Relaxed structures: MoFeCo2P2

One point defect at a time was put into MoFeCo2P2: Co-on-Fe antisite; N interstitial. The perfect cell has 36 atoms. Its lattice was held, and the atoms relaxed.

A neutral Co-on-Fe antisite in MoFeCo2P2 (P-62m), 36-atom cell, spin-polarized, relaxed in PBE:
{"group": "Amm2", "cell": {"a": 14.439, "b": 9.991, "c": 5.769}, "sites": [["Co", "2b", 0.5, 0, 0.6045], ["Co", "4c", 0.1204, 0, 0.2565], ["Co", "4c", 0.3807, 0, 0.2569], ["Co", "8f", 0.1205, 0.1284, 0.8714], ["Co", "8f", 0.3802, 0.1281, 0.8718], ["Fe", "2a", 0, 0, 0.603], ["Fe", "4d", 0, 0.1984, 0.1981], ["Fe", "4e", 0.5, 0.2, 0.1984], ["Mo", "4c", 0.2501, 0, 0.588], ["Mo", "8f", 0.2503, 0.2059, 0.2058], ["P", "2a", 0, 0, 0.9997], ["P", "2b", 0.5, 0, 0.0019], ["P", "4c", 0.2498, 0, 0], ["P", "8f", 0.1176, 0.1667, 0.4998], ["P", "8f", 0.382, 0.1664, 0.5]]}

A neutral N interstitial in MoFeCo2P2 (P-62m), 36-atom cell, spin-polarized, relaxed in PBE:
37
Lattice="5.7685 0 0 -2.8843 4.9957 0 0 0 14.4389" pbc="T T T"
Co 1.537 0.032 1.841
Co 5.044 1.246 1.832
P 2.94 1.653 1.829
Co 2.23 3.675 1.835
P 0.052 3.315 1.853
Fe 0.946 2.047 3.594
Fe -1.537 3.134 3.562
Fe 0.691 4.745 3.586
P -2.841 4.978 3.58
P 2.899 1.631 4.415
Co 1.499 0.004 5.332
P 0.04 3.323 5.322
Co 2.23 3.659 5.348
Co 5.011 1.249 5.36
N 3.032 1.707 6.134
Mo 1.235 2.061 7.257
Mo -1.582 2.953 7.284
P -2.821 4.99 7.254
Mo 0.559 4.964 7.266
Co 1.552 0.007 9.136
Co -0.674 1.276 9.134
Co 2.223 3.708 9.126
P 2.953 1.661 9.206
P 0.082 3.326 9.209
P -2.818 4.989 10.849
Fe 1.205 1.984 10.855
Fe -1.667 3.009 10.852
Fe 0.661 4.983 10.854
P 2.946 1.657 12.527
P 0.062 3.322 12.519
Co -0.682 1.27 12.569
Co 2.211 3.704 12.569
Co -1.343 4.991 12.568
Mo 1.233 2.049 14.413
Mo -1.63 2.937 14.414
P -2.827 4.984 14.43
Mo 0.569 4.971 14.415
